Relaxed structures: CoSb

Films of CoSb with (11-20) faces were cut to different thicknesses. Each has the bulk's composition, and bare surfaces. The in-plane lattice was held at the bulk's, and all atoms relaxed.

CoSb (P63/mmc), relaxed in r2SCAN:
{"group": "P6_3/mmc", "cell": {"a": 3.847, "c": 5.156}, "sites": [["Co", "2a", 0, 0, 0], ["Sb", "2c", "1/3", "2/3", 0.25]]}

CoSb (P63/mmc), relaxed in r2SCAN+rVV10:
{"group": "P6_3/mmc", "cell": {"a": 3.833, "c": 5.138}, "sites": [["Co", "2a", 0, 0, 0], ["Sb", "2c", "1/3", "2/3", 0.25]]}

The (11-20) surface of CoSb (P63/mmc), 3.8 Å film, spin-polarized, relaxed in r2SCAN:
8
Lattice="5.1563 0 0 0 6.6635 0 0 0 14.9111" pbc="T T F"
Sb 3.867 1.666 6.093
Sb 1.289 4.998 6.093
Co 0 0 7.456
Co 2.578 0 7.456
Co 0 3.332 7.456
Co 2.578 3.332 7.456
Sb 1.289 1.666 8.818
Sb 3.867 4.998 8.818

The (11-20) surface of CoSb (P63/mmc), 3.8 Å film, spin-polarized, relaxed in PBEsol:
8
Lattice="5.1206 0 0 0 6.6236 0 0 0 14.9111" pbc="T T F"
Sb 3.84 1.656 6.132
Sb 1.28 4.968 6.132
Co 0 0 7.456
Co 2.56 0 7.456
Co 0 3.312 7.456
Co 2.56 3.312 7.456
Sb 1.28 1.656 8.779
Sb 3.84 4.968 8.779

The (11-20) surface of CoSb (P63/mmc), 3.8 Å film, spin-polarized, relaxed in r2SCAN+rVV10:
8
Lattice="5.1373 0 0 0 6.6401 0 0 0 14.9111" pbc="T T F"
Sb 3.853 1.66 6.089
Sb 1.284 4.98 6.089
Co 0 0 7.456
Co 2.569 0 7.456
Co 0 3.32 7.456
Co 2.569 3.32 7.456
Sb 1.284 1.66 8.822
Sb 3.853 4.98 8.822

The (11-20) surface of CoSb (P63/mmc), 5.7 Å film, spin-polarized, relaxed in r2SCAN (doubtful):
12
Lattice="5.1563 0 0 0 6.6635 0 0 0 16.8221" pbc="T T F"
Sb 3.867 1.123 6.412
Sb 1.289 5.541 6.412
Co 0 3.332 6.571
Co 2.578 3.332 6.571
Co 0 0 8.411
Co 2.578 0 8.411
Sb 1.289 2.147 8.411
Sb 3.867 4.517 8.411
Co 0 3.332 10.251
Co 2.578 3.332 10.251
Sb 3.867 1.123 10.41
Sb 1.289 5.541 10.41

The (11-20) surface of CoSb (P63/mmc), 5.7 Å film, spin-polarized, relaxed in PBEsol:
12
Lattice="5.1206 0 0 0 6.6236 0 0 0 16.8221" pbc="T T F"
Sb 3.84 1.162 6.508
Sb 1.28 5.462 6.508
Co 0 3.312 6.607
Co 2.56 3.312 6.607
Co 0 0 8.411
Co 2.56 0 8.411
Sb 1.28 2.185 8.411
Sb 3.84 4.439 8.411
Co 0 3.312 10.215
Co 2.56 3.312 10.215
Sb 3.84 1.162 10.315
Sb 1.28 5.462 10.315

The (11-20) surface of CoSb (P63/mmc), 5.7 Å film, spin-polarized, relaxed in r2SCAN+rVV10 (doubtful):
12
Lattice="5.1373 0 0 0 6.6401 0 0 0 16.8221" pbc="T T F"
Sb 3.853 1.114 6.416
Sb 1.284 5.526 6.416
Co 0 3.32 6.57
Co 2.569 3.32 6.57
Co 0 0 8.411
Co 2.569 0 8.411
Sb 1.284 2.145 8.411
Sb 3.853 4.495 8.411
Co 0 3.32 10.252
Co 2.569 3.32 10.252
Sb 3.853 1.114 10.406
Sb 1.284 5.526 10.406

The (11-20) surface of CoSb (P63/mmc), 7.6 Å film, relaxed in r2SCAN:
16
Lattice="5.1563 0 0 0 6.6635 0 0 0 18.7332" pbc="T T F"
Sb 3.867 1.229 6.385
Sb 1.289 5.435 6.385
Co 0 3.332 6.743
Co 2.578 3.332 6.743
Co 0 0 8.266
Co 2.578 0 8.266
Sb 1.289 2.212 8.486
Sb 3.867 4.451 8.486
Sb 3.867 1.12 10.247
Sb 1.289 5.544 10.247
Co 0 3.332 10.467
Co 2.578 3.332 10.467
Co 0 0 11.99
Co 2.578 0 11.99
Sb 1.289 2.103 12.348
Sb 3.867 4.56 12.348

The (11-20) surface of CoSb (P63/mmc), 7.6 Å film, relaxed in PBEsol:
16
Lattice="5.1206 0 0 0 6.6236 0 0 0 18.7332" pbc="T T F"
Sb 3.84 1.206 6.423
Sb 1.28 5.418 6.423
Co 0 3.312 6.722
Co 2.56 3.312 6.722
Co 0 0 8.284
Co 2.56 0 8.284
Sb 1.28 2.207 8.487
Sb 3.84 4.417 8.487
Sb 3.84 1.105 10.246
Sb 1.28 5.519 10.246
Co 0 3.312 10.449
Co 2.56 3.312 10.449
Co 0 0 12.011
Co 2.56 0 12.011
Sb 1.28 2.106 12.311
Sb 3.84 4.517 12.311

The (11-20) surface of CoSb (P63/mmc), 7.6 Å film, relaxed in r2SCAN+rVV10:
16
Lattice="5.1373 0 0 0 6.6401 0 0 0 18.7332" pbc="T T F"
Sb 3.853 1.216 6.389
Sb 1.284 5.424 6.389
Co 0 3.32 6.739
Co 2.569 3.32 6.739
Co 0 0 8.273
Co 2.569 0 8.273
Sb 1.284 2.207 8.488
Sb 3.853 4.433 8.488
Sb 3.853 1.113 10.245
Sb 1.284 5.527 10.245
Co 0 3.32 10.46
Co 2.569 3.32 10.46
Co 0 0 11.994
Co 2.569 0 11.994
Sb 1.284 2.104 12.344
Sb 3.853 4.536 12.344

The (11-20) surface of CoSb (P63/mmc), 9.6 Å film, relaxed in r2SCAN:
20
Lattice="5.1563 0 0 0 6.6635 0 0 0 20.6443" pbc="T T F"
Sb 3.867 1.2 6.425
Sb 1.289 5.464 6.425
Co 0 3.332 6.682
Co 2.578 3.332 6.682
Co 0 0 8.351
Co 2.578 0 8.351
Sb 1.289 2.199 8.412
Sb 3.867 4.464 8.412
Sb 3.867 1.088 10.322
Co 0 3.332 10.322
Co 2.578 3.332 10.322
Sb 1.289 5.575 10.322
Sb 1.289 2.199 12.232
Sb 3.867 4.464 12.232
Co 0 0 12.293
Co 2.578 0 12.293
Co 0 3.332 13.962
Co 2.578 3.332 13.962
Sb 3.867 1.2 14.219
Sb 1.289 5.464 14.219

The (11-20) surface of CoSb (P63/mmc), 9.6 Å film, relaxed in PBEsol:
20
Lattice="5.1206 0 0 0 6.6236 0 0 0 20.6443" pbc="T T F"
Sb 3.84 1.183 6.468
Sb 1.28 5.44 6.468
Co 0 3.312 6.672
Co 2.56 3.312 6.672
Co 0 0 8.367
Co 2.56 0 8.367
Sb 1.28 2.192 8.424
Sb 3.84 4.432 8.424
Sb 3.84 1.082 10.322
Co 0 3.312 10.322
Co 2.56 3.312 10.322
Sb 1.28 5.542 10.322
Sb 1.28 2.192 12.221
Sb 3.84 4.432 12.221
Co 0 0 12.278
Co 2.56 0 12.278
Co 0 3.312 13.973
Co 2.56 3.312 13.973
Sb 3.84 1.183 14.176
Sb 1.28 5.44 14.176

The (11-20) surface of CoSb (P63/mmc), 9.6 Å film, relaxed in r2SCAN+rVV10:
20
Lattice="5.1373 0 0 0 6.6401 0 0 0 20.6443" pbc="T T F"
Sb 3.853 1.188 6.432
Sb 1.284 5.452 6.432
Co 0 3.32 6.683
Co 2.569 3.32 6.683
Co 0 0 8.358
Co 2.569 0 8.358
Sb 1.284 2.194 8.418
Sb 3.853 4.446 8.418
Sb 3.853 1.084 10.322
Co 0 3.32 10.322
Co 2.569 3.32 10.322
Sb 1.284 5.556 10.322
Sb 1.284 2.194 12.227
Sb 3.853 4.446 12.227
Co 0 0 12.286
Co 2.569 0 12.286
Co 0 3.32 13.961
Co 2.569 3.32 13.961
Sb 3.853 1.188 14.213
Sb 1.284 5.452 14.213
